Computed properties of CsRbCdNiF6 (F-43m)

CsRbCdNiF6 was built from Rb2CdNiF6 (Fm-3m) by replacing 50% of the Rb by Cs in an ordered pattern.

Structure relaxed by HSE06 in our DFT code. Also run on that structure: PBEsol+U+SOC (VASP; U = 6.2 eV on Ni d). Relaxed separately: r2SCAN (our DFT code).

Computing times, on virtual CPUs of a shared AMD EPYC server
Method | k-points | One run
HSE06 (our DFT code) | 5×5×5 | 61 s on 4 CPUs
r2SCAN (our DFT code) | 5×5×5 | 61 s on 1 CPU
PBEsol+U+SOC (VASP) | 5×5×5 | not given
mBJ (VASP) | 5×5×5 | not given
LMBJ (VASP) | 5×5×5 | not given
B1WC (VASP) | 3×3×3 | not given
PBEsol+DMFT (w2dynamics) | 10×10×10 | not given
One run is the wall time to compute the 10-atom cell from scratch, at fixed geometry with those k-points, plus any analysis of its bands, orbitals and charges, which differs between methods. Semilocal runs correct the energies, forces and stresses of B1WC (VASP) for a coarse k-mesh, and a single run's time leaves them out. DMFT's k-points and times are for primitive cells, which can have fewer atoms, and one run covers its bands and all the iterations of its loop.

Bulk CsRbCdNiF6 was computed with parallel spins. At its relaxed geometry under PBEsol, the lower of two antiparallel starts ends about 15 meV per magnetic atom lower, so the moment, gap and stability given are not the ground state's.

data_CsRbCdNiF6
_symmetry_space_group_name_H-M 'F-43m'
_symmetry_Int_Tables_number 216
_cell_length_a 8.611
_cell_length_b 8.611
_cell_length_c 8.611
_cell_angle_alpha 90
_cell_angle_beta 90
_cell_angle_gamma 90
loop_
_atom_site_label
_atom_site_fract_x
_atom_site_fract_y
_atom_site_fract_z
F1 0 0 0.2622
Ni1 0 0 0.5
Cs1 0.25 0.25 0.75
Rb1 0.25 0.25 0.25
Cd1 0 0 0

Cd has 6 F at 2.26 Å; Ni has 6 F at 2.05 Å.

Property | HSE06 | r2SCAN | PBEsol+U+SOC
Band gap (eV) | 5.48 | 2.98 | 3.85
Formation energy (eV/atom) | −2.601 | −2.656 | n/a
Spin moment per atom (μB) | 0.20 | 0.20 | 0.20
Volume per atom (Å³) | 15.96 | 15.64 | n/a
Bulk modulus (GPa) | 68 | 75 | n/a
Harmonic-mean electron mass (m_e) | n/a | 1.377 | n/a

In Quantum ESPRESSO, PBEsol gives a band gap of 0.92 eV (while in our DFT code it gives 1.11 eV). LMBJ in the program VASP disagrees on the harmonic-mean electron mass, giving 0.631 m_e. AM05 in the program Quantum ESPRESSO disagrees on the band gap, giving 0.80 eV. Dynamical mean-field theory (PBEsol+DMFT in w2dynamics; U = 8.9 eV and J = 0.93 eV on Ni d; a static U of 12 eV on F p) describes the paramagnet at 600 K. Such results depend on U and J, and a gap is typically 0.6 eV off. The paramagnet is an insulator, whose states are 80% Ni d just below the gap and 18% just above. It has a gap of about 6.5 eV and unscreened d moments of up to 1.9 μB.

At 0 K, PBEsol in our DFT code finds no imaginary vibration at the zone centre.